Relaxed structures: RuOCl2

Sheets with different numbers of (001) layers were taken from layered RuOCl2, stacked as in the bulk. Indices refer to the conventional cell of the ordered crystal (Immm). Each sheet stands free in vacuum, and its atoms and in-plane lattice relaxed.

RuOCl2 (Immm), relaxed in PBE+D3(BJ) (VASP):
{"group": "Immm", "cell": {"a": 3.554, "b": 3.667, "c": 11.282}, "sites": [["Cl", "4j", 0, 0.5, 0.3579], ["O", "2d", 0, 0.5, 0], ["Ru", "2a", 0, 0, 0]]}

A sheet of RuOCl2 (Immm), 1 layer, relaxed in PBE+D3(BJ) (VASP):
4
Lattice="3.5321 0 0 0 3.6611 0 0 0 16.2067" pbc="T T F"
Cl 1.766 0 6.482
Ru 0 0 8.103
O 0 1.831 8.103
Cl 1.766 0 9.725

A sheet of RuOCl2 (Immm), 2 layers, relaxed in PBE+D3(BJ) (VASP):
8
Lattice="3.5433 0 0 0 3.6613 0 0 0 21.8446" pbc="T T F"
Cl 1.772 0 6.456
Ru 0 0 8.075
O 0 1.831 8.076
Cl 1.772 0 9.683
Cl 0 1.831 12.162
O 1.772 0 13.769
Ru 1.772 1.831 13.769
Cl 0 1.831 15.389

A sheet of RuOCl2 (Immm), 3 layers, relaxed in PBE+D3(BJ) (VASP):
12
Lattice="3.5482 0 0 0 3.6614 0 0 0 27.4825" pbc="T T F"
Cl 1.774 0 6.445
Ru 0 0 8.062
O 0 1.831 8.063
Cl 1.774 0 9.668
Cl 0 1.831 12.134
O 1.774 0 13.741
Ru 1.774 1.831 13.741
Cl 0 1.831 15.349
Cl 1.774 0 17.815
Ru 0 0 19.42
O 0 1.831 19.42
Cl 1.774 0 21.038
